Relaxed structures: ScIn6GaN8

In ScIn6GaN8, every Sc atom was replaced by Al, Y or Lu. Each began in the structure of ScIn6GaN8, and the atoms and the lattice relaxed within its symmetry.

AlIn6GaN8 (P3m1), relaxed in r2SCAN:
{"group": "P3m1", "cell": {"a": 3.442, "c": 22.456}, "sites": [["Al", "1a", 0, 0, 0.3795], ["Ga", "1c", "2/3", "1/3", 0.7488], ["In", "1a", 0, 0, 0.1288], ["In", "1a", 0, 0, 0.6268], ["In", "1a", 0, 0, 0.8682], ["In", "1c", "2/3", "1/3", 0.2592], ["In", "1c", "2/3", "1/3", 0.4964], ["In", "1c", "2/3", "1/3", 0.9985], ["N", "1a", 0, 0, 0.2248], ["N", "1a", 0, 0, 0.4625], ["N", "1a", 0, 0, 0.724], ["N", "1a", 0, 0, 0.9642], ["N", "1c", "2/3", "1/3", 0.0945], ["N", "1c", "2/3", "1/3", 0.3568], ["N", "1c", "2/3", "1/3", 0.5924], ["N", "1c", "2/3", "1/3", 0.8346]]}

AlIn6GaN8 (P3m1), relaxed in PBEsol:
{"group": "P3m1", "cell": {"a": 3.435, "c": 22.42}, "sites": [["Al", "1a", 0, 0, 0.3791], ["Ga", "1c", "2/3", "1/3", 0.7487], ["In", "1a", 0, 0, 0.1288], ["In", "1a", 0, 0, 0.6268], ["In", "1a", 0, 0, 0.8684], ["In", "1c", "2/3", "1/3", 0.2592], ["In", "1c", "2/3", "1/3", 0.4965], ["In", "1c", "2/3", "1/3", 0.9986], ["N", "1a", 0, 0, 0.2247], ["N", "1a", 0, 0, 0.4625], ["N", "1a", 0, 0, 0.7239], ["N", "1a", 0, 0, 0.9643], ["N", "1c", "2/3", "1/3", 0.0946], ["N", "1c", "2/3", "1/3", 0.3566], ["N", "1c", "2/3", "1/3", 0.5924], ["N", "1c", "2/3", "1/3", 0.8348]]}

YIn6GaN8 (P3m1), relaxed in PBEsol:
{"group": "P3m1", "cell": {"a": 3.522, "c": 22.724}, "sites": [["Ga", "1c", "2/3", "1/3", 0.7532], ["In", "1a", 0, 0, 0.1206], ["In", "1a", 0, 0, 0.6342], ["In", "1a", 0, 0, 0.8684], ["In", "1c", "2/3", "1/3", 0.2466], ["In", "1c", "2/3", "1/3", 0.5082], ["In", "1c", "2/3", "1/3", 0.9946], ["N", "1a", 0, 0, 0.2158], ["N", "1a", 0, 0, 0.4758], ["N", "1a", 0, 0, 0.7303], ["N", "1a", 0, 0, 0.9637], ["N", "1c", "2/3", "1/3", 0.0898], ["N", "1c", "2/3", "1/3", 0.3413], ["N", "1c", "2/3", "1/3", 0.6033], ["N", "1c", "2/3", "1/3", 0.8383], ["Y", "1a", 0, 0, 0.3759]]}

LuIn6GaN8 (P3m1), relaxed in PBEsol:
{"group": "P3m1", "cell": {"a": 3.509, "c": 22.631}, "sites": [["Ga", "1c", "2/3", "1/3", 0.7522], ["In", "1a", 0, 0, 0.1223], ["In", "1a", 0, 0, 0.6325], ["In", "1a", 0, 0, 0.8684], ["In", "1c", "2/3", "1/3", 0.2493], ["In", "1c", "2/3", "1/3", 0.5056], ["In", "1c", "2/3", "1/3", 0.9954], ["Lu", "1a", 0, 0, 0.3761], ["N", "1a", 0, 0, 0.2178], ["N", "1a", 0, 0, 0.4731], ["N", "1a", 0, 0, 0.729], ["N", "1a", 0, 0, 0.9639], ["N", "1c", "2/3", "1/3", 0.0909], ["N", "1c", "2/3", "1/3", 0.3447], ["N", "1c", "2/3", "1/3", 0.6011], ["N", "1c", "2/3", "1/3", 0.8377]]}

AlIn6GaN8 (P3m1), held on the lattice of ScIn6GaN8, relaxed in r2SCAN:
{"group": "P3m1", "cell": {"a": 3.499, "c": 22.515}, "sites": [["Al", "1a", 0, 0, 0.3796], ["Ga", "1c", "2/3", "1/3", 0.7489], ["In", "1a", 0, 0, 0.1283], ["In", "1a", 0, 0, 0.6263], ["In", "1a", 0, 0, 0.8678], ["In", "1c", "2/3", "1/3", 0.2587], ["In", "1c", "2/3", "1/3", 0.4959], ["In", "1c", "2/3", "1/3", 0.9981], ["N", "1a", 0, 0, 0.2251], ["N", "1a", 0, 0, 0.4629], ["N", "1a", 0, 0, 0.7241], ["N", "1a", 0, 0, 0.9647], ["N", "1c", "2/3", "1/3", 0.0949], ["N", "1c", "2/3", "1/3", 0.3569], ["N", "1c", "2/3", "1/3", 0.5927], ["N", "1c", "2/3", "1/3", 0.8352]]}

AlIn6GaN8 (P3m1), held on the lattice of ScIn6GaN8, relaxed in PBEsol:
{"group": "P3m1", "cell": {"a": 3.488, "c": 22.464}, "sites": [["Al", "1a", 0, 0, 0.3792], ["Ga", "1c", "2/3", "1/3", 0.7487], ["In", "1a", 0, 0, 0.1283], ["In", "1a", 0, 0, 0.6263], ["In", "1a", 0, 0, 0.868], ["In", "1c", "2/3", "1/3", 0.2587], ["In", "1c", "2/3", "1/3", 0.4961], ["In", "1c", "2/3", "1/3", 0.9982], ["N", "1a", 0, 0, 0.225], ["N", "1a", 0, 0, 0.463], ["N", "1a", 0, 0, 0.7241], ["N", "1a", 0, 0, 0.9647], ["N", "1c", "2/3", "1/3", 0.0949], ["N", "1c", "2/3", "1/3", 0.3567], ["N", "1c", "2/3", "1/3", 0.5928], ["N", "1c", "2/3", "1/3", 0.8353]]}
